Relaxed structures: HgCN2

The amount of Zn in HgCN2 was varied, by putting it in place of one Hg atom in cells of 32 and 16 atoms. In each cell the atoms and the lattice relaxed.

HgCN2 (P21/c), relaxed in optB88-vdW (SIESTA):
{"group": "P2_1/c", "cell": {"a": 5.409, "b": 7.169, "c": 6.623, "beta": 110.05}, "sites": [["C", "4e", 0.4485, 0.1306, 0.2678], ["Hg", "4e", 0.0023, 0.6192, 0.7489], ["N", "4e", 0.1915, 0.1336, 0.1806], ["N", "4e", 0.3096, 0.6254, 0.1589]]}

Zn substituting for Hg in HgCN2 (P21/c), 12.5% Zn, relaxed in rVV10 (our DFT code):
32
Lattice="2.8024 -0.0407 6.3493 -5.5971 7.0925 -0.1043 -5.4578 -6.9823 -0.0762" pbc="T T T"
N -4.222 4.478 0.711
N -4.216 -2.506 1.065
N -5.073 -5.984 1.235
C -3.136 4.498 1.227
N -5.16 1.02 1.305
C -3.076 -2.511 1.427
Hg -6.27 -4.248 1.499
C -9.446 1.103 1.535
Hg -6.326 2.792 1.459
Hg -0.702 -0.787 1.627
Hg -6.278 -0.743 1.586
N -7.46 -2.484 1.737
C -3.926 1.003 1.669
N -1.867 -2.526 1.874
N -8.295 1.073 1.852
N -2.769 0.968 1.969
N 0.149 -1.098 4.185
N -5.532 -1.261 4.319
N -6.41 2.614 4.398
N -0.948 2.697 4.45
C -4.296 5.952 4.421
C -4.376 -1.073 4.584
Hg -7.585 0.856 4.589
C -5.175 -4.413 4.75
Hg -2.131 0.955 4.654
Hg -1.909 -2.65 4.756
C -5.188 2.656 4.811
N -3.072 5.945 4.807
N -3.148 -0.904 4.901
Zn -1.726 4.494 4.966
N -4.025 -4.462 5.084
N -4.043 2.753 5.144

Zn substituting for Hg in HgCN2 (P21/c), 25% Zn, relaxed in rVV10 (our DFT code) (doubtful):
16
Lattice="-5.3666 0.1643 -0.1193 2.6103 -0.0881 -6.1463 0.2115 -7.0359 -0.0086" pbc="T T T"
N -1.477 -2.604 -5.468
N -2.262 -5.981 -4.952
C -0.419 -2.622 -4.897
C -1.043 -6.029 -4.554
Hg 1.929 -4.374 -4.539
Hg 1.829 -0.894 -4.468
N 0.104 -6.113 -4.234
N 0.676 -2.644 -4.24
N -2.679 -1.212 -2.009
N -3.331 -4.24 -1.861
Hg -4.41 -6.061 -1.652
C -1.51 -1.101 -1.728
C -2.09 -4.177 -1.533
Zn -4.468 -2.545 -1.412
N -0.275 -1.044 -1.409
N -0.933 -4.037 -1.236

Zn substituting for Hg in HgCN2 (P21/c), 25% Zn, relaxed in r2SCAN+rVV10 (VASP):
16
Lattice="-5.3296 0.1908 -0.0803 2.6325 -0.095 -5.9349 0.2463 -6.9832 -0.003" pbc="T T T"
N -1.461 -2.563 -5.207
N -2.194 -5.911 -4.708
C -0.396 -2.598 -4.658
C -0.959 -5.972 -4.418
Hg 1.97 -4.333 -4.402
Hg 1.842 -0.892 -4.295
N 0.207 -6.068 -4.197
N 0.71 -2.633 -4.04
N -2.68 -1.215 -1.85
N -3.26 -4.196 -1.736
Hg -4.34 -5.986 -1.575
C -1.504 -1.092 -1.629
C -2.019 -4.132 -1.469
Zn -4.405 -2.492 -1.357
N -0.266 -1.025 -1.378
N -0.852 -3.99 -1.228

Zn substituting for Hg in HgCN2 (P21/c), 25% Zn, relaxed in optB88-vdW (SIESTA):
16
Lattice="-5.2924 0.1123 -0.1725 2.5078 -0.0436 -5.879 0.1388 -7.0691 0.0158" pbc="T T T"
N -1.583 -2.624 -5.265
N -2.169 -6.054 -4.916
C -0.542 -2.622 -4.598
C -0.978 -6.103 -4.403
Hg 1.87 -4.367 -4.363
Hg 1.824 -0.922 -4.386
N 0.173 -6.178 -3.971
N 0.529 -2.623 -3.861
N -2.845 -1.148 -2.018
N -3.312 -4.28 -1.942
Hg -4.482 -6.112 -1.605
Zn -4.5 -2.574 -1.558
C -1.672 -1.077 -1.626
C -2.092 -4.206 -1.503
N -0.46 -1.032 -1.173
N -0.929 -4.079 -1.099
